Relaxed structures: Ti3Nb2N5

Films of Ti3Nb2N5 with (001) faces were cut to different thicknesses. Each has the bulk's composition, and bare surfaces. Indices refer to the conventional cell of the ordered crystal (Immm). On the cubic axes of the simpler crystal in which Ti and Nb aren't told apart, (001) is of the type {110}. The in-plane lattice was held at the bulk's, and all atoms relaxed.

Ti3Nb2N5 (Immm), relaxed in PBEsol (Quantum ESPRESSO):
{"group": "Immm", "cell": {"a": 3.004, "b": 4.283, "c": 15.22}, "sites": [["N", "2b", 0, 0.5, 0.5], ["N", "4j", 0, 0.5, 0.0966], ["N", "4j", 0, 0.5, 0.3069], ["Nb", "4i", 0, 0, 0.299], ["Ti", "2c", 0, 0, 0.5], ["Ti", "4i", 0, 0, 0.0955]]}

The (001) surface of Ti3Nb2N5 (Immm), 7.6 Å film, relaxed in PBEsol (Quantum ESPRESSO):
10
Lattice="4.2831 0 0 0 3.0038 0 0 0 19.1173" pbc="T T F"
N 2.142 0 6.548
Nb 0 0 6.682
Ti 2.142 1.502 7.971
N 0 1.502 8.105
Ti 0 0 9.559
N 2.142 0 9.559
N 0 1.502 11.012
Ti 2.142 1.502 11.146
Nb 0 0 12.436
N 2.142 0 12.569

The (001) surface of Ti3Nb2N5 (Immm), 15.2 Å film, relaxed in PBEsol (Quantum ESPRESSO):
20
Lattice="4.2831 0 0 0 3.0038 0 0 0 26.7278" pbc="T T F"
N 2.142 0 6.568
Nb 0 0 6.724
Ti 2.142 1.502 7.993
N 0 1.502 8.108
Ti 0 0 9.561
N 2.142 0 9.573
N 0 1.502 11.031
Ti 2.142 1.502 11.06
N 2.142 0 12.492
Nb 0 0 12.65
Nb 2.142 1.502 14.078
N 0 1.502 14.236
Ti 0 0 15.668
N 2.142 0 15.697
N 0 1.502 17.155
Ti 2.142 1.502 17.167
N 2.142 0 18.62
Ti 0 0 18.734
Nb 2.142 1.502 20.004
N 0 1.502 20.16

The (001) surface of Ti3Nb2N5 (Immm), 22.8 Å film, relaxed in PBEsol (Quantum ESPRESSO):
30
Lattice="4.2831 0 0 0 3.0038 0 0 0 34.3384" pbc="T T F"
N 2.142 0 6.559
Nb 0 0 6.709
Ti 2.142 1.502 7.996
N 0 1.502 8.096
Ti 0 0 9.544
N 2.142 0 9.573
N 0 1.502 11.007
Ti 2.142 1.502 11.058
N 2.142 0 12.502
Nb 0 0 12.623
Nb 2.142 1.502 14.092
N 0 1.502 14.236
Ti 0 0 15.722
N 2.142 0 15.687
N 0 1.502 17.169
Ti 2.142 1.502 17.169
Ti 0 0 18.617
N 2.142 0 18.651
N 0 1.502 20.102
Nb 2.142 1.502 20.246
Nb 0 0 21.715
N 2.142 0 21.836
N 0 1.502 23.331
Ti 2.142 1.502 23.28
Ti 0 0 24.794
N 2.142 0 24.766
N 0 1.502 26.242
Ti 2.142 1.502 26.343
Nb 0 0 27.629
N 2.142 0 27.78
